Relaxed structures: Ti3Sn

In Ti3Sn, every Ti atom was replaced by Zr or Hf. Each began in the structure of Ti3Sn, and the atoms and the lattice relaxed within its symmetry.

Ti3Sn (P63/mmc), relaxed in r2SCAN (VASP):
{"group": "P6_3/mmc", "cell": {"a": 5.891, "c": 4.753}, "sites": [["Sn", "2c", "1/3", "2/3", 0.25], ["Ti", "6h", 0.1647, 0.3294, 0.75]]}

Zr3Sn (P63/mmc), relaxed in r2SCAN (VASP):
{"group": "P6_3/mmc", "cell": {"a": 6.315, "c": 5.172}, "sites": [["Sn", "2c", "1/3", "2/3", 0.25], ["Zr", "6h", 0.168, 0.336, 0.75]]}

Zr3Sn (P63/mmc), relaxed in PBEsol (VASP):
{"group": "P6_3/mmc", "cell": {"a": 6.227, "c": 5.131}, "sites": [["Sn", "2c", "1/3", "2/3", 0.25], ["Zr", "6h", 0.1676, 0.3352, 0.75]]}

Hf3Sn (P63/mmc), unstable to distortion according to a learned potential, relaxed in r2SCAN (VASP):
{"group": "P6_3/mmc", "cell": {"a": 6.24, "c": 5.074}, "sites": [["Hf", "6h", 0.1664, 0.3329, 0.75], ["Sn", "2c", "1/3", "2/3", 0.25]]}

Hf3Sn (P63/mmc), held on the lattice of Ti3Sn, relaxed in r2SCAN (VASP):
{"group": "P6_3/mmc", "cell": {"a": 5.891, "c": 4.753}, "sites": [["Hf", "6h", 0.1668, 0.3336, 0.75], ["Sn", "2c", "1/3", "2/3", 0.25]]}

Hf3Sn (P63/mmc), held on the lattice of Ti3Sn, relaxed in PBEsol (VASP):
{"group": "P6_3/mmc", "cell": {"a": 5.835, "c": 4.698}, "sites": [["Hf", "6h", 0.1665, 0.333, 0.75], ["Sn", "2c", "1/3", "2/3", 0.25]]}
